Relaxed structures: ZrNb3N4

In ZrNb3N4 at 2 GPa, every Nb atom was replaced by V or Ta. Each began in the structure of ZrNb3N4, and the atoms and the lattice relaxed at 2 GPa within its symmetry.

ZrV3N4 (R-3m), at 2 GPa, relaxed in PBE (VASP):
{"group": "R-3m", "cell": {"a": 3.01, "c": 29.057}, "sites": [["N", "6c", 0, 0, 0.1276], ["N", "6c", 0, 0, 0.3818], ["V", "3b", 0, 0, 0.5], ["V", "6c", 0, 0, 0.2459], ["Zr", "3a", 0, 0, 0]]}

ZrTa3N4 (R-3m), at 2 GPa, relaxed in PBE (VASP):
{"group": "R-3m", "cell": {"a": 3.151, "c": 30.766}, "sites": [["N", "6c", 0, 0, 0.1262], ["N", "6c", 0, 0, 0.3784], ["Ta", "3b", 0, 0, 0.5], ["Ta", "6c", 0, 0, 0.2486], ["Zr", "3a", 0, 0, 0]]}
